Relaxed structures: SnTe

In SnTe, every Te atom was replaced by S or Se. Each began in the structure of SnTe, and the atoms and the lattice relaxed within its symmetry.

SnTe (Fm-3m), relaxed in WC (ABINIT):
{"group": "Fm-3m", "cell": {"a": 6.291}, "sites": [["Sn", "4a", 0, 0, 0], ["Te", "4b", 0, 0, 0.5]]}
